Relaxed structures: NbPtB

One point defect at a time was put into NbPtB: B vacancy; Nb vacancy; O interstitial. The perfect cell has 30 atoms. Its lattice was held, and the atoms relaxed.

A neutral B vacancy in NbPtB (Cmcm), 30-atom cell, relaxed in r2SCAN:
29
Lattice="3.4548 0 -6.2912 6.9096 0 3.1456 -1.7274 -6.993 3.1456" pbc="T T T"
Nb 3.511 -1.275 -3.927
Nb 6.858 -1.276 -3.916
Nb 1.728 -5.723 -2.378
Pt 1.73 -2.716 -2.39
Pt 5.182 -2.711 -2.359
B 1.775 -0.443 -2.374
Pt 8.635 -2.716 -2.329
B 8.589 -0.443 -2.344
B 3.453 -6.528 -0.866
B 6.888 -6.565 -0.757
Pt 6.882 -4.269 -0.752
Pt 3.449 -4.243 -0.823
Nb 3.507 -1.276 -0.803
Nb 6.853 -1.275 -0.791
Nb 1.81 -5.742 0.772
Nb 5.099 -5.742 0.801
Pt 1.755 -2.739 0.753
Pt 5.155 -2.739 0.82
B 1.737 -0.431 0.758
B 5.173 -0.431 0.815
B 0.022 -6.565 2.33
Pt 0.028 -4.269 2.325
B 6.91 -6.565 2.359
B 3.456 -6.528 2.439
Pt 6.91 -4.283 2.359
Pt 3.461 -4.243 2.396
Nb 6.91 -1.276 2.359
Nb 1.727 -5.717 3.932
Nb 5.182 -5.723 3.951

A neutral B vacancy in NbPtB (Cmcm), 30-atom cell, relaxed in PBEsol:
29
Lattice="3.4362 0 -6.2638 6.8723 0 3.1319 -1.7181 -6.9479 3.1319" pbc="T T T"
Nb 3.488 -1.268 -3.91
Nb 6.825 -1.269 -3.898
Nb 1.718 -5.686 -2.365
Pt 1.723 -2.708 -2.378
B 1.764 -0.444 -2.363
Pt 5.154 -2.711 -2.349
Pt 8.585 -2.708 -2.32
B 8.545 -0.444 -2.335
B 3.435 -6.483 -0.855
B 6.852 -6.517 -0.757
Pt 3.429 -4.21 -0.815
Nb 3.484 -1.269 -0.8
Nb 6.82 -1.268 -0.788
Pt 6.848 -4.233 -0.75
Nb 1.793 -5.7 0.77
Nb 5.079 -5.7 0.796
Pt 1.744 -2.729 0.757
Pt 5.129 -2.729 0.809
B 1.728 -0.434 0.758
B 5.144 -0.434 0.808
B 0.02 -6.517 2.323
B 6.872 -6.517 2.349
Pt 0.024 -4.233 2.316
Pt 6.872 -4.242 2.349
Nb 6.872 -1.27 2.349
B 3.437 -6.483 2.421
Pt 3.443 -4.21 2.381
Nb 1.718 -5.678 3.915
Nb 5.154 -5.686 3.931

A neutral Nb vacancy in NbPtB (Cmcm), 30-atom cell, relaxed in r2SCAN:
29
Lattice="3.4548 0 -6.2912 6.9096 0 3.1456 -1.7274 -6.993 3.1456" pbc="T T T"
Nb 3.475 -1.277 -3.953
Nb 6.922 -1.214 -3.975
Nb 1.713 -5.707 -2.397
Pt 1.698 -2.772 -2.405
Pt 5.182 -2.6 -2.359
B 1.733 -0.434 -2.363
B 5.182 -0.399 -2.359
B 8.631 -0.434 -2.355
Pt 8.666 -2.772 -2.314
Pt 3.608 -4.331 -0.965
Pt 6.782 -4.315 -0.891
B 6.894 -6.553 -0.783
B 3.463 -6.533 -0.799
Nb 6.89 -1.277 -0.765
Nb 3.443 -1.214 -0.744
Pt 1.798 -2.788 0.715
Nb 1.746 -5.709 0.768
Nb 5.163 -5.709 0.805
B 1.78 -0.397 0.78
B 5.13 -0.397 0.793
Pt 5.111 -2.788 0.858
B 0.016 -6.553 2.356
B 6.91 -6.558 2.359
B 3.447 -6.533 2.372
Pt 6.91 -4.248 2.359
Nb 6.91 -1.311 2.359
Pt 0.127 -4.315 2.464
Pt 3.301 -4.331 2.538
Nb 5.197 -5.707 3.969

A neutral Nb vacancy in NbPtB (Cmcm), 30-atom cell, relaxed in PBEsol:
29
Lattice="3.4362 0 -6.2638 6.8723 0 3.1319 -1.7181 -6.9479 3.1319" pbc="T T T"
Nb 6.88 -1.212 -3.95
Nb 3.46 -1.267 -3.943
Nb 1.702 -5.668 -2.388
Pt 1.687 -2.763 -2.403
B 1.73 -0.436 -2.354
Pt 8.622 -2.763 -2.295
Pt 5.154 -2.581 -2.349
B 5.154 -0.396 -2.349
B 8.578 -0.436 -2.344
Pt 3.598 -4.293 -0.971
Pt 6.734 -4.279 -0.886
B 3.448 -6.485 -0.801
B 6.855 -6.506 -0.778
Nb 6.848 -1.267 -0.755
Nb 3.428 -1.212 -0.748
Pt 1.802 -2.782 0.7
Nb 1.744 -5.67 0.755
Nb 5.129 -5.67 0.811
B 1.766 -0.408 0.773
B 5.106 -0.408 0.793
Pt 5.07 -2.782 0.866
B 0.017 -6.506 2.344
B 6.872 -6.509 2.349
Pt 6.872 -4.211 2.349
Nb 6.872 -1.303 2.349
B 3.424 -6.485 2.367
Pt 0.139 -4.279 2.452
Pt 3.274 -4.293 2.537
Nb 5.171 -5.668 3.954

A neutral O interstitial in NbPtB (Cmcm), 30-atom cell, relaxed in r2SCAN:
31
Lattice="3.4548 0 -6.2912 6.9096 0 3.1456 -1.7274 -6.993 3.1456" pbc="T T T"
Nb 3.472 -1.311 -3.997
Nb 6.849 -1.296 -3.978
Nb 1.779 -5.758 -2.439
Pt 1.822 -2.852 -2.428
Pt 5.098 -2.826 -2.424
B 1.926 -0.532 -2.412
B 5.148 -0.472 -2.414
B 8.643 -0.45 -2.42
Nb 6.845 -1.388 -0.958
B 3.45 -6.589 -0.827
B 6.861 -6.595 -0.821
Pt 3.485 -4.259 -0.759
Nb 3.439 -1.322 -0.818
Pt 6.853 -4.238 -0.716
Nb 1.748 -5.748 0.715
Pt 1.677 -2.765 0.691
O 7.411 -0.394 0.703
Nb 5.143 -5.789 0.762
Pt 5.202 -2.696 0.815
B 1.739 -0.446 0.755
B 4.975 -0.433 0.758
B 7.096 -6.538 2.186
Pt -0.035 -4.344 2.152
Pt 3.39 -4.233 2.243
B 3.4 -6.612 2.311
Pt 6.863 -4.348 2.336
B 0.179 -6.548 2.406
Nb 6.885 -1.328 2.411
Nb 1.669 -5.705 3.924
Nb 4.895 -5.566 3.88
Pt 5.103 -2.788 3.868

A neutral O interstitial in NbPtB (Cmcm), 30-atom cell, relaxed in PBEsol:
31
Lattice="3.4362 0 -6.2638 6.8723 0 3.1319 -1.7181 -6.9479 3.1319" pbc="T T T"
Nb 3.453 -1.305 -3.986
Nb 6.812 -1.288 -3.958
Nb 1.765 -5.718 -2.427
Pt 1.807 -2.836 -2.413
Pt 5.072 -2.814 -2.418
B 1.925 -0.539 -2.401
B 5.12 -0.476 -2.405
B 8.593 -0.454 -2.41
Nb 6.809 -1.374 -0.947
B 3.431 -6.54 -0.825
B 6.823 -6.544 -0.815
Pt 3.47 -4.227 -0.758
Nb 3.427 -1.316 -0.813
Pt 6.81 -4.202 -0.709
Nb 1.738 -5.713 0.712
Pt 1.673 -2.754 0.686
B 1.73 -0.45 0.75
O 7.37 -0.386 0.701
Nb 5.117 -5.748 0.761
Pt 5.169 -2.69 0.815
B 4.96 -0.438 0.756
Pt -0.035 -4.305 2.145
B 7.044 -6.497 2.185
Pt 3.371 -4.2 2.229
B 3.382 -6.562 2.298
Pt 6.83 -4.31 2.327
B 0.168 -6.505 2.389
Nb 6.848 -1.319 2.396
Nb 1.667 -5.671 3.901
Nb 4.87 -5.527 3.865
Pt 5.073 -2.776 3.85
